Crystal record: Y2ScInP4 (I-4m2)

This crystal was built from Y2ScAlN4 (I-4m2; itself made from ScN by substitution) by replacing Al by In, then replacing N by P.

Method
The geometry is from r2SCAN (VASP, 520 eV cutoff) under symmetry constraints. Values from PBEsol (VASP) and the machine-learned potential PET-MAD-S 1.6 follow a separate relaxation.

Computing times, on virtual CPUs of a shared AMD EPYC server
Method | k-points | One run
r2SCAN (VASP) | 11×11×11 | 3.5 min on 16 CPUs
PBEsol (VASP) | 11×11×11 | 2.7 min on 12 CPUs
HSE06 (VASP) | 6×6×6 | 2.5 h on 16 CPUs
PET-MAD-S 1.6 | n/a | under 1 s on 1 CPU
One run is the wall time to compute the 8-atom cell from scratch, at fixed geometry with those k-points, plus any analysis of its bands, orbitals and charges, which differs between methods.

The formation energy's elemental references include orthorhombic P. The density of states is a broadened average over interpolated bands, and can be 20% or more from the value at the Fermi level itself.

Structure
The crystal is tetragonal (I-4m2). Its primitive cell in extended XYZ format, in Å:
8
Lattice="-2.7931 2.7931 5.5508 2.7931 -2.7931 5.5508 2.7931 2.7931 -5.5508" pbc="T T T"
P 0 0 2.859
P 0 2.793 5.525
P 0 0 8.243
P 0 2.793 0.026
In 0 2.793 2.775
Sc 0 0 5.551
Y 0 0 0
Y 2.793 0 2.775

Stability
At 0 K, PET-MAD-S 1.6 finds no imaginary vibration in a supercell of 64 atoms.

Properties
Property | r2SCAN | PBEsol | PET-MAD-S 1.6
Formation energy (eV/atom) | −1.293 | −1.117 | −1.304
Volume per atom (Å³) | 21.65 | 20.94 | 21.65
Bulk modulus (GPa) | n/a | n/a | 86
Density of states at E_F (states/eV per atom) | 0.06 | 0.14 | n/a

It has no band gap in r2SCAN.